Computed properties of TaLi2 (Cmmm)

This crystal was modelled from TaZn2 (Cmmm; itself made from TiAl2 by substitution) by replacing Zn by Li.

Structure relaxed by PBEsol in the program GPAW. Relaxed separately: the machine-learned potential MACE-MPA-0.

Computing times, on virtual CPUs of a shared server
Method | k-points | One run
PBEsol (GPAW) | 10×10×9 | 2.3 min on 4 CPUs
MACE-MPA-0 | n/a | under 1 s on 1 CPU
One run is the wall time to compute the 6-atom cell from scratch, at fixed geometry with those k-points, plus any analysis of its bands, orbitals and charges, which differs between methods.

The cell's proportions changed by 75% as it relaxed. A machine-learned potential finds that this structure, once disturbed, distorts and gains at least 43 meV per atom. The density of states is a broadened average over interpolated bands, and can be 20% or more from the value at the Fermi level itself.

The crystal is orthorhombic (Cmmm). Its primitive cell in POSCAR format:
TaLi2
1.0
0 1.3941 -7.3854
0 1.3941 7.3854
5.1563 0 0
Li Ta
4 2
Direct
0.5 0.5 0
0 0 0.5
0.6738 0.3262 0.5
0.3262 0.6738 0.5
0.8252 0.1748 0
0.1748 0.8252 0

Property | PBEsol | MACE-MPA-0
Formation energy (eV/atom) | 0.452 | 0.397
Volume per atom (Å³) | 17.70 | 17.16
Density of states at E_F (states/eV per atom) | 0.53 | n/a

It has no band gap in PBEsol, and the states at the Fermi level are mainly Ta d.

At 0 K, MACE-MPA-0 finds it unstable, with imaginary vibration at the zone centre (down to 105i cm⁻¹). In PBEsol it is unstable against its elements.